Relaxed structures: CoFe

Biaxial strain was applied to CoFe in the (001) plane. Positive strain is tensile. The atoms and the rest of the lattice relaxed, so that the only stress is the imposed one.

CoFe (Pm-3m), -1% biaxial strain in the (001) plane, spin-polarized, relaxed in PBEsol (VASP):
{"group": "P4/mmm", "cell": {"a": 2.771, "c": 2.832}, "sites": [["Co", "1a", 0, 0, 0], ["Fe", "1d", 0.5, 0.5, 0.5]]}

CoFe (Pm-3m), -2% biaxial strain in the (001) plane, spin-polarized, relaxed in PBEsol (VASP):
{"group": "P4/mmm", "cell": {"a": 2.743, "c": 2.87}, "sites": [["Co", "1a", 0, 0, 0], ["Fe", "1d", 0.5, 0.5, 0.5]]}

CoFe (Pm-3m), -3% biaxial strain in the (001) plane, spin-polarized, relaxed in PBEsol (VASP):
{"group": "P4/mmm", "cell": {"a": 2.715, "c": 2.912}, "sites": [["Co", "1a", 0, 0, 0], ["Fe", "1d", 0.5, 0.5, 0.5]]}

CoFe (Pm-3m), -3% biaxial strain in the (001) plane, other dimensions held, spin-polarized, relaxed in PBEsol (VASP):
{"group": "P4/mmm", "cell": {"a": 2.715, "c": 2.799}, "sites": [["Co", "1a", 0, 0, 0], ["Fe", "1d", 0.5, 0.5, 0.5]]}
